Monoclinic In4Te5O from first principles

In4Te5O was modelled from In2S3 (Imm2) by replacing 83.3% of the S by Te in an ordered pattern, then replacing S by O.

Method
Structure relaxed by r2SCAN in our DFT code. Also run on that structure: the hybrid HSE06@PBE (GPAW). Relaxed separately: PBEsol (our DFT code) and the machine-learned potential SevenNet-l3i5+D3(BJ).

Computing times, on virtual CPUs of a shared Intel Xeon (Granite Rapids) server
Method | k-points | One run
r2SCAN (our DFT code) | 4×4×4 | 3.2 min on 2 CPUs
r2SCAN (VASP) | 4×4×4 | not given
PBEsol (our DFT code) | 4×4×4 | 2.5 min on 1 CPU
mBJ (VASP) | 4×4×4 | not given
HSE06@PBE (GPAW) | 2×2×2 | not given
SevenNet-l3i5+D3(BJ) | n/a | under 1 s on 1 CPU
One run is the wall time to compute the 10-atom cell from scratch, at fixed geometry with those k-points, plus any analysis of its bands, orbitals and charges, which differs between methods.

Spin-orbit coupling is left out of the properties listed below, though the crystal holds Te.

Structure
The crystal is monoclinic (Cm). Its primitive cell in fractional coordinates:
a, b, c = 7.495, 7.495, 7.676 Å; α, β, γ = 100.39°, 100.39°, 117.87°
Te 0.4789 0.7685 0.8857
Te 0.9539 0.2822 0.3813
Te 0.2822 0.9539 0.3813
Te 0.7685 0.4789 0.8857
Te 0.1539 0.1539 0.8535
O 0.5644 0.5644 0.4114
In 0.3704 0.6538 0.4884
In 0.8487 0.1753 0.9872
In 0.1753 0.8487 0.9872
In 0.6538 0.3704 0.4884

Properties
Property | r2SCAN | HSE06@PBE | PBEsol | SevenNet-l3i5+D3(BJ)
Band gap (eV) | 1.03 | 1.32 | 0.51 | n/a
Formation energy (eV/atom) | −0.559 | n/a | −0.373 | −0.371
Volume per atom (Å³) | 35.71 | n/a | 33.79 | 33.54
Bulk modulus (GPa) | n/a | n/a | 19 | 18
Harmonic-mean electron mass (m_e) | 0.191 | n/a | 0.131 | n/a
Shear modulus (GPa) | n/a | n/a | 11 | 10
Debye temperature from elasticity (K) | n/a | n/a | 142 | 138

In r2SCAN the gap is nearly direct; the valence edge is mainly Te p; the conduction edge is mainly In s and Te p.

Stability
At 0 K, PBEsol finds no imaginary vibration at the zone centre.